Relaxed structures: HfSe2

Superlattices of HfSe2 and HfS2 were built with (0001) interfaces. Each has n planes of Se and then n of S, and n was varied. Each stands free: its atoms and lattice relaxed, so the two kinds of layer share one in-plane lattice. The two pure crystals are given unstrained, in the same structure.

HfSeS (P3m1), 1 + 1 superlattice, relaxed in PBE+D3(BJ) (GPAW):
{"group": "P3m1", "cell": {"a": 3.66, "c": 5.913}, "sites": [["Hf", "1b", "1/3", "2/3", 0.9873], ["S", "1a", 0, 0, 0.7491], ["Se", "1c", "2/3", "1/3", 0.2636]]}

HfSeS (P-3m1), 2 + 2 superlattice, relaxed in PBE+D3(BJ) (GPAW):
{"group": "P-3m1", "cell": {"a": 3.661, "c": 11.819}, "sites": [["Hf", "1a", 0, 0, 0], ["Hf", "1b", 0, 0, 0.5], ["S", "2d", "1/3", "2/3", 0.6212], ["Se", "2d", "1/3", "2/3", 0.1363]]}

HfSeS (P3m1), 3 + 3 superlattice, relaxed in PBE+D3(BJ) (GPAW):
{"group": "P3m1", "cell": {"a": 3.661, "c": 17.719}, "sites": [["Hf", "1b", "1/3", "2/3", 0.0028], ["Hf", "1b", "1/3", "2/3", 0.3363], ["Hf", "1b", "1/3", "2/3", 0.6567], ["S", "1a", 0, 0, 0.2554], ["S", "1a", 0, 0, 0.5774], ["S", "1c", "2/3", "1/3", 0.417], ["Se", "1a", 0, 0, 0.9118], ["Se", "1c", "2/3", "1/3", 0.0936], ["Se", "1c", "2/3", "1/3", 0.749]]}

HfSeS (P-3m1), 4 + 4 superlattice, relaxed in PBE+D3(BJ) (GPAW):
{"group": "P-3m1", "cell": {"a": 3.661, "c": 23.627}, "sites": [["Hf", "2c", 0, 0, 0.1208], ["Hf", "2c", 0, 0, 0.3709], ["S", "2d", "1/3", "2/3", 0.1815], ["S", "2d", "1/3", "2/3", 0.9398], ["Se", "2d", "1/3", "2/3", 0.4391], ["Se", "2d", "1/3", "2/3", 0.6972]]}
